Relaxed structures: AlPO4

Biaxial strain was applied to AlPO4 in the (0001) plane. Positive strain is tensile. The atoms and the rest of the lattice relaxed, so that the only stress is the imposed one.

AlPO4 (P3121), -2% biaxial strain in the (0001) plane, relaxed in PBE (GPAW):
{"group": "P3_121", "cell": {"a": 4.955, "c": 11.251}, "sites": [["Al", "3a", 0, 0.4664, "2/3"], ["O", "6c", 0.119, 0.7059, 0.2694], ["O", "6c", 0.15, 0.7378, 0.7846], ["P", "3b", 0, 0.4652, "1/6"]]}

AlPO4 (P3121), -1% biaxial strain in the (0001) plane, relaxed in PBE (GPAW):
{"group": "P3_121", "cell": {"a": 5.006, "c": 11.215}, "sites": [["Al", "3a", 0, 0.4683, "2/3"], ["O", "6c", 0.1246, 0.7103, 0.2684], ["O", "6c", 0.157, 0.7428, 0.7827], ["P", "3b", 0, 0.4681, "1/6"]]}

AlPO4 (P3121), +1% biaxial strain in the (0001) plane, relaxed in PBE (GPAW):
{"group": "P3_121", "cell": {"a": 5.107, "c": 11.148}, "sites": [["Al", "3a", 0, 0.4731, "2/3"], ["O", "6c", 0.1369, 0.7204, 0.2656], ["O", "6c", 0.1719, 0.7542, 0.7782], ["P", "3b", 0, 0.4744, "1/6"]]}

AlPO4 (P3121), +2% biaxial strain in the (0001) plane, relaxed in PBE (GPAW):
{"group": "P3_121", "cell": {"a": 5.157, "c": 11.116}, "sites": [["Al", "3a", 0, 0.4761, "2/3"], ["O", "6c", 0.1439, 0.7263, 0.2637], ["O", "6c", 0.18, 0.7607, 0.7754], ["P", "3b", 0, 0.4779, "1/6"]]}

AlPO4 (P3121), +2% biaxial strain in the (0001) plane, other dimensions held, relaxed in PBE (GPAW):
{"group": "P3_121", "cell": {"a": 5.157, "c": 11.179}, "sites": [["Al", "3a", 0, 0.4775, "2/3"], ["O", "6c", 0.1466, 0.7287, 0.2625], ["O", "6c", 0.1821, 0.7626, 0.7745], ["P", "3b", 0, 0.479, "1/6"]]}
